Orthorhombic ScGe2NbO6 from first principles

ScGe2NbO6 was derived from LaPb2NbO6 (Amm2; itself made from PbZrO3 by substitution) by replacing Pb by Ge, then replacing La by Sc.

Method
PBE: plane-wave DFT (VASP), gave the structure
SevenNet-0: machine-learned potential, relaxed for itself
r2SCAN: meta-GGA DFT (VASP), at the PBE geometry

Computing times, on virtual CPUs of a shared server
Method | k-points | One run
PBE (VASP) | 3×6×6 | 3.6 min on 2 CPUs
r2SCAN (VASP) | 3×6×6 | 3.8 min on 4 CPUs
SevenNet-0 | n/a | under 1 s on 1 CPU
One run is the wall time to compute the 10-atom cell from scratch, at fixed geometry with those k-points, plus any analysis of its bands, orbitals and charges, which differs between methods.

Structure
data_ScGe2NbO6
_symmetry_space_group_name_H-M 'Amm2'
_symmetry_Int_Tables_number 38
_cell_length_a 7.926
_cell_length_b 5.883
_cell_length_c 6.02
_cell_angle_alpha 90
_cell_angle_beta 90
_cell_angle_gamma 90
loop_
_atom_site_label
_atom_site_fract_x
_atom_site_fract_y
_atom_site_fract_z
O1 0 0.2419 0.3098
O2 0.2456 0 0.5883
O3 0.5 0.2877 0.31
Nb1 0 0 0.499
Sc1 0.5 0 0.4941
Ge1 0.298 0 0.9024

Sc has 6 O at 2.02 to 2.28 Å; Nb has 6 O at 1.82 to 2.41 Å; Ge has 3 O at 1.94 to 2.11 Å.

Stability
At 0 K, SevenNet-0 finds no imaginary vibration in a supercell of 40 atoms.

Properties
Property | Method and value
Band gap (eV) | PBE gives 2.95, r2SCAN gives 3.33
Formation energy (eV/atom) | PBE gives −2.242, SevenNet-0 gives −2.223
Volume per atom (Å³) | PBE gives 14.03, SevenNet-0 gives 14.10
Bulk modulus (GPa) | SevenNet-0 gives 72
Harmonic-mean electron mass (m_e) | PBE gives 1.100
Harmonic-mean hole mass (m_e) | PBE gives 0.90

In PBE the gap is direct; the valence edge is mainly O p and Ge s; the conduction edge is mainly Nb d and Sc d.